Relaxed structures: MgSnO3

Films of MgSnO3 with (0001) faces were cut to different thicknesses. Each has the bulk's composition, and bare surfaces. The in-plane lattice was held at the bulk's, and all atoms relaxed.

The (0001) surface of MgSnO3 (R-3), 4.7 Å film, relaxed in PBEsol (VASP):
10
Lattice="5.2789 0 0 -2.6395 4.5717 0 0 0 17.0435" pbc="T T F"
Mg 0 3.048 6.96
O 1.708 0.09 7.366
O 4.347 1.434 7.366
O 1.863 3.048 7.366
Sn 0 0 8.522
Sn 2.639 1.524 8.522
O 3.571 0.09 9.678
O 0.932 1.434 9.678
O 3.415 3.048 9.678
Mg 0 3.048 10.083

The (0001) surface of MgSnO3 (R-3), 9.4 Å film, relaxed in PBEsol (VASP):
20
Lattice="5.2789 0 0 -2.6395 4.5717 0 0 0 21.7435" pbc="T T F"
Mg 0 3.048 7.091
O 1.763 0.145 7.334
O 4.272 1.455 7.334
O 1.883 2.972 7.334
Sn 0 0 8.294
Sn 2.639 1.524 8.639
O 3.656 0.021 9.656
O 0.83 1.395 9.656
O 3.432 3.156 9.656
Mg 0 3.048 10.56
Mg 0 0 11.183
O -0.83 1.653 12.088
O 1.623 3.026 12.088
O -0.793 4.464 12.088
Sn 2.639 1.524 13.105
Sn 0 3.048 13.449
O 3.396 0.076 14.41
O 1.007 1.593 14.41
O 3.516 2.903 14.41
Mg 0 0 14.653

The (0001) surface of MgSnO3 (R-3), 14.1 Å film, relaxed in PBEsol (VASP):
30
Lattice="5.2789 0 0 -2.6395 4.5717 0 0 0 26.4435" pbc="T T F"
Mg 0 3.048 7.084
O 1.76 0.142 7.335
O 4.276 1.453 7.335
O 1.882 2.977 7.335
Sn 0 0 8.307
Sn 2.639 1.524 8.63
O 3.655 0.031 9.662
O 0.839 1.391 9.662
O 3.425 3.15 9.662
Mg 0 3.048 10.566
Mg 0 0 11.209
O -0.8 1.687 12.063
O 1.579 3.036 12.063
O -0.779 4.421 12.063
Sn 2.639 1.524 12.927
Sn 0 3.048 13.516
O 3.418 0.151 14.38
O 1.061 1.536 14.38
O 3.439 2.885 14.38
Mg 0 0 15.235
Mg 2.639 1.524 15.877
O -0.785 1.422 16.781
O 1.801 3.181 16.781
O -1.015 4.541 16.781
Sn 0 3.048 17.814
Sn 0 0 18.137
O 0.757 1.595 19.109
O -1.637 3.119 19.109
O 0.88 4.43 19.109
Mg 2.639 1.524 19.359

The (0001) surface of MgSnO3 (R-3), 18.8 Å film, relaxed in PBEsol (VASP):
40
Lattice="5.2789 0 0 -2.6395 4.5717 0 0 0 31.1435" pbc="T T F"
Mg 0 3.048 7.081
O 1.76 0.142 7.333
O 4.276 1.453 7.333
O 1.882 2.977 7.333
Sn 0 0 8.304
Sn 2.639 1.524 8.628
O 3.655 0.031 9.66
O 0.838 1.391 9.66
O 3.425 3.15 9.66
Mg 0 3.048 10.561
Mg 0 0 11.206
O -0.802 1.685 12.061
O 1.581 3.034 12.061
O -0.779 4.424 12.061
Sn 2.639 1.524 12.936
Sn 0 3.048 13.505
O 3.411 0.146 14.385
O 1.06 1.544 14.385
O 3.447 2.881 14.385
Mg 0 0 15.246
Mg 2.639 1.524 15.897
O -0.772 1.378 16.758
O 1.832 3.214 16.758
O -1.06 4.551 16.758
Sn 0 3.048 17.638
Sn 0 0 18.208
O 0.779 1.672 19.083
O -1.581 3.062 19.083
O 0.802 4.41 19.083
Mg 2.639 1.524 19.938
Mg 0 3.048 20.582
O 1.801 0.133 21.484
O 4.263 1.493 21.484
O 1.854 2.945 21.484
Sn 0 0 22.516
Sn 2.639 1.524 22.839
O 3.642 0.071 23.811
O 0.879 1.382 23.811
O 3.397 3.119 23.811
Mg 0 3.048 24.062
